Relaxed structures: TaNbO5

One point defect at a time was put into TaNbO5: O vacancy (site 5 of 5); Nb vacancy. The perfect cell has 28 atoms. Its lattice was held, and the atoms relaxed.

A neutral Nb vacancy in TaNbO5 (Pm), 28-atom cell, spin-polarized, relaxed in PBEsol (VASP):
27
Lattice="0 7.7143 0 -1.9433 3.8572 6.5042 7.6809 -3.8572 0.0272" pbc="T T T"
O 0.708 0 0.746
O 4.686 3.857 0.691
O 0.858 3.857 0.871
O 6.504 -1.941 1.293
Ta 2.784 0 1.337
O 6.504 1.941 1.293
Ta 6.55 0 1.393
O 2.685 1.92 1.37
Ta 2.785 3.857 1.445
O 2.685 5.795 1.37
Ta 6.557 3.857 1.476
O 4.632 0 1.709
O -0.569 3.857 3.243
O 2.92 3.857 3.237
O 2.054 7.714 3.23
O 6.461 3.857 3.327
O 3.951 1.243 4.91
O 3.951 6.471 4.91
Nb 2.443 7.714 5.002
Nb -0.686 3.857 5.104
O -1.095 5.751 5.214
O -1.095 9.678 5.214
Nb -1.344 7.714 5.251
O 4.643 7.714 5.415
O 0.725 7.714 5.63
O 0.998 3.857 5.857
O 4.606 3.857 5.873
